Relaxed structures: Cd2HgZn2Se5

In Cd2HgZn2Se5, one Se atom in 20 (next to 3 Cd and 1 Zn) was replaced by P or Sb. All runs used one cell of 40 atoms, in which the atoms and the lattice relaxed.

P substituting for Se (next to 3 Cd and 1 Zn) in Cd2HgZn2Se5 (R3m), 1 in 20, spin-polarized, relaxed in r2SCAN:
{"group": "R3m", "cell": {"a": 8.357, "c": 52.116}, "sites": [["Cd", "3a", 0, 0, 0.196], ["Cd", "3a", 0, 0, 0.6002], ["Cd", "9b", 0.0003, 0.5001, 0.5999], ["Cd", "9b", 0.1754, 0.3507, 0.5296], ["Hg", "3a", 0, 0, 0.0049], ["Hg", "9b", 0.0005, 0.5003, 0.0051], ["P", "3a", 0, 0, 0.8436], ["Se", "3a", 0, 0, 0.0555], ["Se", "3a", 0, 0, 0.2469], ["Se", "3a", 0, 0, 0.4502], ["Se", "3a", 0, 0, 0.6508], ["Se", "9b", 0.0001, 0.5, 0.0557], ["Se", "9b", 0.0001, 0.5, 0.45], ["Se", "9b", 0.001, 0.5005, 0.2471], ["Se", "9b", 0.1668, 0.3337, 0.9839], ["Se", "9b", 0.1686, 0.3372, 0.1778], ["Zn", "3a", 0, 0, 0.4032], ["Zn", "3a", 0, 0, 0.7995], ["Zn", "9b", 0.0016, 0.5008, 0.7975], ["Zn", "9b", 0.1669, 0.3338, 0.7365]]}

P substituting for Se (next to 3 Cd and 1 Zn) in Cd2HgZn2Se5 (R3m), 1 in 20, spin-polarized, relaxed in PBEsol:
{"group": "R3m", "cell": {"a": 8.301, "c": 51.654}, "sites": [["Cd", "3a", 0, 0, 0.3998], ["Cd", "3a", 0, 0, 0.8041], ["Cd", "9b", 0.0182, 0.5091, 0.8038], ["Cd", "9b", 0.1668, 0.3336, 0.7335], ["Hg", "3a", 0, 0, 0.9953], ["Hg", "9b", 0.167, 0.3339, 0.3283], ["P", "3a", 0, 0, 0.1562], ["Se", "3a", 0, 0, 0.3491], ["Se", "3a", 0, 0, 0.5497], ["Se", "3a", 0, 0, 0.7531], ["Se", "3a", 0, 0, 0.9446], ["Se", "9b", 0.0004, 0.5002, 0.3494], ["Se", "9b", 0.0045, 0.5022, 0.1553], ["Se", "9b", 0.1667, 0.3334, 0.2777], ["Se", "9b", 0.1668, 0.3336, 0.8832], ["Se", "9b", 0.1673, 0.3345, 0.0862], ["Zn", "3a", 0, 0, 0.2005], ["Zn", "3a", 0, 0, 0.5968], ["Zn", "9b", 0.0006, 0.5003, 0.5969], ["Zn", "9b", 0.1675, 0.335, 0.5358]]}

Sb substituting for Se (next to 3 Cd and 1 Zn) in Cd2HgZn2Se5 (R3m), 1 in 20, spin-polarized, relaxed in r2SCAN:
{"group": "R3m", "cell": {"a": 8.389, "c": 52.547}, "sites": [["Cd", "3a", 0, 0, 0.3964], ["Cd", "3a", 0, 0, 0.804], ["Cd", "9b", 0.0027, 0.5014, 0.3999], ["Cd", "9b", 0.1709, 0.3418, 0.1344], ["Hg", "3a", 0, 0, 0.9969], ["Hg", "9b", 0.1691, 0.3381, 0.3279], ["Sb", "3a", 0, 0, 0.1564], ["Se", "3a", 0, 0, 0.3469], ["Se", "3a", 0, 0, 0.5502], ["Se", "3a", 0, 0, 0.7536], ["Se", "3a", 0, 0, 0.9462], ["Se", "9b", 0.0019, 0.501, 0.1561], ["Se", "9b", 0.0029, 0.5015, 0.3496], ["Se", "9b", 0.0039, 0.502, 0.5513], ["Se", "9b", 0.1672, 0.3343, 0.2776], ["Se", "9b", 0.1698, 0.3395, 0.0844], ["Zn", "3a", 0, 0, 0.2051], ["Zn", "3a", 0, 0, 0.597], ["Zn", "9b", 0.0041, 0.502, 0.598], ["Zn", "9b", 0.1668, 0.3337, 0.5365]]}

Sb substituting for Se (next to 3 Cd and 1 Zn) in Cd2HgZn2Se5 (R3m), 1 in 20, spin-polarized, relaxed in PBEsol:
{"group": "R3m", "cell": {"a": 8.329, "c": 52.139}, "sites": [["Cd", "3a", 0, 0, 0.1961], ["Cd", "3a", 0, 0, 0.6036], ["Cd", "9b", 0.0086, 0.5043, 0.1991], ["Cd", "9b", 0.1681, 0.3361, 0.9335], ["Hg", "3a", 0, 0, 0.003], ["Hg", "9b", 0.0047, 0.5023, 0.0053], ["Sb", "3a", 0, 0, 0.8436], ["Se", "3a", 0, 0, 0.0537], ["Se", "3a", 0, 0, 0.2465], ["Se", "3a", 0, 0, 0.4499], ["Se", "3a", 0, 0, 0.6531], ["Se", "9b", 0.0009, 0.5005, 0.0556], ["Se", "9b", 0.0062, 0.5031, 0.249], ["Se", "9b", 0.1676, 0.3353, 0.1774], ["Se", "9b", 0.1681, 0.3362, 0.9837], ["Se", "9b", 0.1686, 0.3371, 0.7821], ["Zn", "3a", 0, 0, 0.4029], ["Zn", "3a", 0, 0, 0.7947], ["Zn", "9b", 0.0002, 0.5001, 0.7968], ["Zn", "9b", 0.1687, 0.3373, 0.7352]]}
